Relaxed structures: K2SeS

Biaxial strain was applied to K2SeS in the (0001) plane. Positive strain is tensile. The atoms and the rest of the lattice relaxed, so that the only stress is the imposed one.

K2SeS (P63mc), relaxed in LDA (Quantum ESPRESSO):
{"group": "P6_3mc", "cell": {"a": 5.008, "c": 10.591}, "sites": [["K", "2a", 0, 0, 0.4929], ["K", "2b", "1/3", "2/3", 0.2577], ["S", "2b", "1/3", "2/3", 0.8573], ["Se", "2b", "1/3", "2/3", 0.6421]]}

K2SeS (P63mc), relaxed in r2SCAN+D3(BJ)-ATM (our DFT code):
{"group": "P6_3mc", "cell": {"a": 5.131, "c": 10.931}, "sites": [["K", "2a", 0, 0, 0.4934], ["K", "2b", "1/3", "2/3", 0.2578], ["S", "2b", "1/3", "2/3", 0.8541], ["Se", "2b", "1/3", "2/3", 0.6448]]}

K2SeS (P63mc), +1.5% biaxial strain in the (0001) plane, relaxed in r2SCAN (our DFT code):
{"group": "P6_3mc", "cell": {"a": 5.238, "c": 10.992}, "sites": [["K", "2a", 0, 0, 0.4938], ["K", "2b", "1/3", "2/3", 0.2571], ["S", "2b", "1/3", "2/3", 0.8537], ["Se", "2b", "1/3", "2/3", 0.6453]]}

K2SeS (P63mc), +1.5% biaxial strain in the (0001) plane, relaxed in PBEsol (our DFT code):
{"group": "P6_3mc", "cell": {"a": 5.19, "c": 10.824}, "sites": [["K", "2a", 0, 0, 0.4939], ["K", "2b", "1/3", "2/3", 0.2567], ["S", "2b", "1/3", "2/3", 0.8554], ["Se", "2b", "1/3", "2/3", 0.6441]]}

K2SeS (P63mc), +1.5% biaxial strain in the (0001) plane, relaxed in LDA (Quantum ESPRESSO):
{"group": "P6_3mc", "cell": {"a": 5.083, "c": 10.443}, "sites": [["K", "2a", 0, 0, 0.4927], ["K", "2b", "1/3", "2/3", 0.2574], ["S", "2b", "1/3", "2/3", 0.859], ["Se", "2b", "1/3", "2/3", 0.6408]]}

K2SeS (P63mc), +3% biaxial strain in the (0001) plane, relaxed in r2SCAN (our DFT code):
{"group": "P6_3mc", "cell": {"a": 5.315, "c": 10.864}, "sites": [["K", "2a", 0, 0, 0.4938], ["K", "2b", "1/3", "2/3", 0.2568], ["S", "2b", "1/3", "2/3", 0.8552], ["Se", "2b", "1/3", "2/3", 0.6443]]}

K2SeS (P63mc), +3% biaxial strain in the (0001) plane, relaxed in PBEsol (our DFT code):
{"group": "P6_3mc", "cell": {"a": 5.267, "c": 10.695}, "sites": [["K", "2a", 0, 0, 0.4939], ["K", "2b", "1/3", "2/3", 0.2562], ["S", "2b", "1/3", "2/3", 0.8569], ["Se", "2b", "1/3", "2/3", 0.643]]}

K2SeS (P63mc), +3% biaxial strain in the (0001) plane, relaxed in LDA (Quantum ESPRESSO):
{"group": "P6_3mc", "cell": {"a": 5.158, "c": 10.301}, "sites": [["K", "2a", 0, 0, 0.4926], ["K", "2b", "1/3", "2/3", 0.2569], ["S", "2b", "1/3", "2/3", 0.8608], ["Se", "2b", "1/3", "2/3", 0.6396]]}

K2SeS (P63mc), +4.5% biaxial strain in the (0001) plane, relaxed in r2SCAN (our DFT code):
{"group": "P6_3mc", "cell": {"a": 5.393, "c": 10.737}, "sites": [["K", "2a", 0, 0, 0.4937], ["K", "2b", "1/3", "2/3", 0.2563], ["S", "2b", "1/3", "2/3", 0.8567], ["Se", "2b", "1/3", "2/3", 0.6433]]}

K2SeS (P63mc), +4.5% biaxial strain in the (0001) plane, relaxed in PBEsol (our DFT code):
{"group": "P6_3mc", "cell": {"a": 5.344, "c": 10.569}, "sites": [["K", "2a", 0, 0, 0.4938], ["K", "2b", "1/3", "2/3", 0.2556], ["S", "2b", "1/3", "2/3", 0.8585], ["Se", "2b", "1/3", "2/3", 0.642]]}

K2SeS (P63mc), +4.5% biaxial strain in the (0001) plane, relaxed in LDA (Quantum ESPRESSO):
{"group": "P6_3mc", "cell": {"a": 5.233, "c": 10.163}, "sites": [["K", "2a", 0, 0, 0.4925], ["K", "2b", "1/3", "2/3", 0.2563], ["S", "2b", "1/3", "2/3", 0.8627], ["Se", "2b", "1/3", "2/3", 0.6385]]}

K2SeS (P63mc), +4.5% biaxial strain in the (0001) plane, relaxed in r2SCAN+D3(BJ)-ATM (our DFT code):
{"group": "P6_3mc", "cell": {"a": 5.362, "c": 10.521}, "sites": [["K", "2a", 0, 0, 0.4931], ["K", "2b", "1/3", "2/3", 0.2566], ["S", "2b", "1/3", "2/3", 0.8589], ["Se", "2b", "1/3", "2/3", 0.6414]]}

K2SeS (P63mc), +4.5% biaxial strain in the (0001) plane, other dimensions held, relaxed in r2SCAN (our DFT code):
{"group": "P6_3mc", "cell": {"a": 5.393, "c": 11.124}, "sites": [["K", "2a", 0, 0, 0.4946], ["K", "2b", "1/3", "2/3", 0.2562], ["S", "2b", "1/3", "2/3", 0.8527], ["Se", "2b", "1/3", "2/3", 0.6465]]}

K2SeS (P63mc), +4.5% biaxial strain in the (0001) plane, other dimensions held, relaxed in PBEsol (our DFT code):
{"group": "P6_3mc", "cell": {"a": 5.344, "c": 10.959}, "sites": [["K", "2a", 0, 0, 0.4948], ["K", "2b", "1/3", "2/3", 0.2557], ["S", "2b", "1/3", "2/3", 0.8543], ["Se", "2b", "1/3", "2/3", 0.6453]]}

K2SeS (P63mc), +4.5% biaxial strain in the (0001) plane, other dimensions held, relaxed in LDA (Quantum ESPRESSO):
{"group": "P6_3mc", "cell": {"a": 5.233, "c": 10.592}, "sites": [["K", "2a", 0, 0, 0.4937], ["K", "2b", "1/3", "2/3", 0.2563], ["S", "2b", "1/3", "2/3", 0.8578], ["Se", "2b", "1/3", "2/3", 0.6422]]}
